Relaxed structures: In2GaAlP3Sb

In In2GaAlP3Sb, every Sb atom was replaced by As or Bi. Each began in the structure of In2GaAlP3Sb, and the atoms and the lattice relaxed within its symmetry.

In2GaAlP3Sb (Cm), relaxed in r2SCAN (our DFT code):
{"group": "Cm", "cell": {"a": 8.291, "b": 8.217, "c": 5.876, "beta": 90.05}, "sites": [["Al", "2a", 0.485, 0, 0.5134], ["Ga", "2a", 0.0126, 0, 0.509], ["In", "4b", 0.2509, 0.2394, 0.9868], ["P", "2a", 0.2502, 0, 0.2722], ["P", "4b", 0.0008, 0.2498, 0.7299], ["Sb", "2a", 0.2488, 0.5, 0.2721]]}

In2GaAlP3Sb (Cm), relaxed in OFR2 (VASP):
{"group": "Cm", "cell": {"a": 8.256, "b": 8.18, "c": 5.852, "beta": 90.05}, "sites": [["Al", "2a", 0.4849, 0, 0.5138], ["Ga", "2a", 0.0127, 0, 0.5087], ["In", "4b", 0.2509, 0.2392, 0.9867], ["P", "2a", 0.2501, 0, 0.2722], ["P", "4b", 0.0008, 0.2494, 0.73], ["Sb", "2a", 0.249, 0.5, 0.2719]]}

In2GaAlP3Sb (Cm), relaxed in PBE0 (VASP):
{"group": "Cm", "cell": {"a": 8.278, "b": 8.204, "c": 5.862, "beta": 90.06}, "sites": [["Al", "2a", 0.4849, 0, 0.5134], ["Ga", "2a", 0.0128, 0, 0.509], ["In", "4b", 0.2509, 0.2396, 0.9868], ["P", "2a", 0.2504, 0, 0.271], ["P", "4b", 0.0007, 0.25, 0.7306], ["Sb", "2a", 0.2487, 0.5, 0.2719]]}

In2GaAlP3Sb (Cm), relaxed in LDA (CP2K):
{"group": "Cm", "cell": {"a": 8.2, "b": 8.133, "c": 5.807, "beta": 90.02}, "sites": [["Al", "2a", 0.4852, 0, 0.5138], ["Ga", "2a", 0.0122, 0, 0.5087], ["In", "4b", 0.251, 0.2391, 0.987], ["P", "2a", 0.2502, 0, 0.2719], ["P", "4b", 0.001, 0.2495, 0.73], ["Sb", "2a", 0.2483, 0.5, 0.2718]]}

In2GaAlP3As (Cm), relaxed in OFR2 (VASP):
{"group": "Cm", "cell": {"a": 8.07, "b": 8.044, "c": 5.736, "beta": 90.0}, "sites": [["Al", "2a", 0.495, 0, 0.5047], ["As", "2a", 0.2491, 0.5, 0.2716], ["Ga", "2a", 0.0035, 0, 0.5024], ["In", "4b", 0.2507, 0.2463, 0.9958], ["P", "2a", 0.2498, 0, 0.2721], ["P", "4b", 0.0006, 0.2496, 0.7287]]}

In2GaAlP3As (Cm), relaxed in PBE0 (VASP):
{"group": "Cm", "cell": {"a": 8.061, "b": 8.035, "c": 5.726, "beta": 90.0}, "sites": [["Al", "2a", 0.4949, 0, 0.5042], ["As", "2a", 0.2493, 0.5, 0.272], ["Ga", "2a", 0.0048, 0, 0.5034], ["In", "4b", 0.2502, 0.2468, 0.9957], ["P", "2a", 0.2504, 0, 0.2706], ["P", "4b", 0.0002, 0.2503, 0.7292]]}

In2GaAlP3Bi (Cm), relaxed in PBEsol (our DFT code):
{"group": "Cm", "cell": {"a": 8.35, "b": 8.226, "c": 5.895, "beta": 90.08}, "sites": [["Al", "2a", 0.4789, 0, 0.5174], ["Bi", "2a", 0.2474, 0.5, 0.2771], ["Ga", "2a", 0.0176, 0, 0.5104], ["In", "4b", 0.2516, 0.2385, 0.9827], ["P", "2a", 0.2501, 0, 0.2693], ["P", "4b", 0.0014, 0.2493, 0.7302]]}

In2GaAlP3Bi (Cm), relaxed in OFR2 (VASP):
{"group": "Cm", "cell": {"a": 8.329, "b": 8.223, "c": 5.896, "beta": 90.06}, "sites": [["Al", "2a", 0.4803, 0, 0.516], ["Bi", "2a", 0.2479, 0.5, 0.2747], ["Ga", "2a", 0.0161, 0, 0.5111], ["In", "4b", 0.2516, 0.2377, 0.9835], ["P", "2a", 0.2497, 0, 0.2713], ["P", "4b", 0.0014, 0.2497, 0.7299]]}

In2GaAlP3Bi (Cm), relaxed in HSE06 (our DFT code):
{"group": "Cm", "cell": {"a": 8.365, "b": 8.262, "c": 5.915, "beta": 90.1}, "sites": [["Al", "2a", 0.4808, 0, 0.5163], ["Bi", "2a", 0.2476, 0.5, 0.2747], ["Ga", "2a", 0.0166, 0, 0.5105], ["In", "4b", 0.2513, 0.2383, 0.9837], ["P", "2a", 0.2507, 0, 0.2701], ["P", "4b", 0.0009, 0.25, 0.7305]]}

In2GaAlP3Bi (Cm), relaxed in PBE0 (VASP):
{"group": "Cm", "cell": {"a": 8.344, "b": 8.242, "c": 5.902, "beta": 90.09}, "sites": [["Al", "2a", 0.4808, 0, 0.5162], ["Bi", "2a", 0.2476, 0.5, 0.2749], ["Ga", "2a", 0.0167, 0, 0.5106], ["In", "4b", 0.2512, 0.2383, 0.9836], ["P", "2a", 0.2507, 0, 0.2698], ["P", "4b", 0.0009, 0.25, 0.7306]]}

In2GaAlP3Bi (Cm), relaxed in LDA (CP2K):
{"group": "Cm", "cell": {"a": 8.273, "b": 8.17, "c": 5.851, "beta": 90.06}, "sites": [["Al", "2a", 0.4811, 0, 0.5167], ["Bi", "2a", 0.2475, 0.5, 0.2739], ["Ga", "2a", 0.0158, 0, 0.5106], ["In", "4b", 0.2514, 0.2373, 0.9836], ["P", "2a", 0.2502, 0, 0.2713], ["P", "4b", 0.0012, 0.2495, 0.7302]]}

In2GaAlP3As (Cm), held on the lattice of In2GaAlP3Sb, relaxed in r2SCAN (our DFT code):
{"group": "Cm", "cell": {"a": 8.291, "b": 8.217, "c": 5.876, "beta": 90.05}, "sites": [["Al", "2a", 0.4951, 0, 0.5037], ["As", "2a", 0.2493, 0.5, 0.2718], ["Ga", "2a", 0.0045, 0, 0.5029], ["In", "4b", 0.2502, 0.2469, 0.9954], ["P", "2a", 0.2503, 0, 0.2712], ["P", "4b", 0.0002, 0.2503, 0.7298]]}

In2GaAlP3As (Cm), held on the lattice of In2GaAlP3Sb, relaxed in PBEsol (our DFT code):
{"group": "Cm", "cell": {"a": 8.264, "b": 8.189, "c": 5.845, "beta": 90.03}, "sites": [["Al", "2a", 0.4947, 0, 0.5039], ["As", "2a", 0.2495, 0.5, 0.2718], ["Ga", "2a", 0.0047, 0, 0.503], ["In", "4b", 0.2503, 0.2469, 0.9952], ["P", "2a", 0.25, 0, 0.2705], ["P", "4b", 0.0002, 0.25, 0.7302]]}

In2GaAlP3As (Cm), held on the lattice of In2GaAlP3Sb, relaxed in OFR2 (VASP):
{"group": "Cm", "cell": {"a": 8.256, "b": 8.18, "c": 5.852, "beta": 90.04}, "sites": [["Al", "2a", 0.4947, 0, 0.5041], ["As", "2a", 0.2494, 0.5, 0.2721], ["Ga", "2a", 0.0043, 0, 0.5025], ["In", "4b", 0.2505, 0.2472, 0.9955], ["P", "2a", 0.2501, 0, 0.2709], ["P", "4b", 0.0003, 0.25, 0.7298]]}

In2GaAlP3As (Cm), held on the lattice of In2GaAlP3Sb, relaxed in HSE06 (our DFT code):
{"group": "Cm", "cell": {"a": 8.29, "b": 8.218, "c": 5.872, "beta": 90.06}, "sites": [["Al", "2a", 0.4949, 0, 0.5039], ["As", "2a", 0.2491, 0.5, 0.2712], ["Ga", "2a", 0.0046, 0, 0.5029], ["In", "4b", 0.2503, 0.2469, 0.9953], ["P", "2a", 0.2505, 0, 0.2703], ["P", "4b", 0.0002, 0.2505, 0.7305]]}

In2GaAlP3As (Cm), held on the lattice of In2GaAlP3Sb, relaxed in PBE0 (VASP):
{"group": "Cm", "cell": {"a": 8.278, "b": 8.204, "c": 5.862, "beta": 90.06}, "sites": [["Al", "2a", 0.495, 0, 0.5038], ["As", "2a", 0.2491, 0.5, 0.2712], ["Ga", "2a", 0.0046, 0, 0.5029], ["In", "4b", 0.2503, 0.2469, 0.9954], ["P", "2a", 0.2505, 0, 0.2703], ["P", "4b", 0.0001, 0.2505, 0.7305]]}
